Relaxed structures: Ti4MoNi

One point defect at a time was put into Ti4MoNi: Mo-on-Ti antisite (next to 4 Mo, 1 Ni and 9 Ti); Ni vacancy; Mo vacancy. The perfect cell has 24 atoms. Its lattice was held, and the atoms relaxed.

A neutral Mo-on-Ti antisite (next to 4 Mo, 1 Ni and 9 Ti) in Ti4MoNi (P4/mmm), 24-atom cell, relaxed in r2SCAN (VASP):
{"group": "I4mm", "cell": {"a": 6.24, "c": 18.913}, "sites": [["Mo", "2a", 0, 0, 0.3355], ["Mo", "8c", 0.2478, 0.2478, 0.2521], ["Ni", "2a", 0, 0, 0.5001], ["Ni", "2a", 0, 0, 0.9985], ["Ni", "4b", 0, 0.5, 0.4987], ["Ti", "2a", 0, 0, 0.1685], ["Ti", "2a", 0, 0, 0.6687], ["Ti", "2a", 0, 0, 0.8295], ["Ti", "4b", 0, 0.5, 0.1696], ["Ti", "4b", 0, 0.5, 0.3311], ["Ti", "8c", 0.2484, 0.2484, 0.4221], ["Ti", "8c", 0.2495, 0.2495, 0.0759]]}

A neutral Mo-on-Ti antisite (next to 4 Mo, 1 Ni and 9 Ti) in Ti4MoNi (P4/mmm), 24-atom cell, relaxed in PBEsol (Quantum ESPRESSO):
{"group": "I4mm", "cell": {"a": 6.177, "c": 18.727}, "sites": [["Mo", "2a", 0, 0, 0.3357], ["Mo", "8c", 0.2481, 0.2481, 0.2518], ["Ni", "2a", 0, 0, 0.5], ["Ni", "2a", 0, 0, 0.9986], ["Ni", "4b", 0, 0.5, 0.4988], ["Ti", "2a", 0, 0, 0.1683], ["Ti", "2a", 0, 0, 0.668], ["Ti", "2a", 0, 0, 0.8302], ["Ti", "4b", 0, 0.5, 0.1691], ["Ti", "4b", 0, 0.5, 0.3315], ["Ti", "8c", 0.2485, 0.2485, 0.422], ["Ti", "8c", 0.2495, 0.2495, 0.0763]]}

A neutral Ni vacancy in Ti4MoNi (P4/mmm), 24-atom cell, relaxed in r2SCAN (VASP):
{"group": "I4/mmm", "cell": {"a": 6.24, "c": 18.913}, "sites": [["Mo", "8f", 0.25, 0.25, 0.25], ["Ni", "2a", 0, 0, 0], ["Ni", "4c", 0, 0.5, 0], ["Ti", "4e", 0, 0, 0.1668], ["Ti", "4e", 0, 0, 0.3264], ["Ti", "8g", 0, 0.5, 0.1687], ["Ti", "16m", 0.2461, 0.2461, 0.425]]}

A neutral Ni vacancy in Ti4MoNi (P4/mmm), 24-atom cell, relaxed in PBEsol (Quantum ESPRESSO):
{"group": "I4/mmm", "cell": {"a": 6.177, "c": 18.727}, "sites": [["Mo", "8f", 0.25, 0.25, 0.25], ["Ni", "2a", 0, 0, 0], ["Ni", "4c", 0, 0.5, 0], ["Ti", "4e", 0, 0, 0.1664], ["Ti", "4e", 0, 0, 0.3272], ["Ti", "8g", 0, 0.5, 0.1682], ["Ti", "16m", 0.2456, 0.2456, 0.4247]]}

A neutral Mo vacancy in Ti4MoNi (P4/mmm), 24-atom cell, relaxed in r2SCAN (VASP):
{"group": "I4/mmm", "cell": {"a": 6.24, "c": 18.913}, "sites": [["Mo", "2b", 0, 0, 0.5], ["Mo", "4c", 0, 0.5, 0], ["Ni", "8f", 0.25, 0.25, 0.25], ["Ti", "4e", 0, 0, 0.1784], ["Ti", "4e", 0, 0, 0.329], ["Ti", "8g", 0, 0.5, 0.1721], ["Ti", "16m", 0.2493, 0.2493, 0.4209]]}

A neutral Mo vacancy in Ti4MoNi (P4/mmm), 24-atom cell, relaxed in PBEsol (Quantum ESPRESSO):
{"group": "I4/mmm", "cell": {"a": 6.177, "c": 18.727}, "sites": [["Mo", "2b", 0, 0, 0.5], ["Mo", "4c", 0, 0.5, 0], ["Ni", "8f", 0.25, 0.25, 0.25], ["Ti", "4e", 0, 0, 0.1781], ["Ti", "4e", 0, 0, 0.3292], ["Ti", "8g", 0, 0.5, 0.1719], ["Ti", "16m", 0.2495, 0.2495, 0.0793]]}
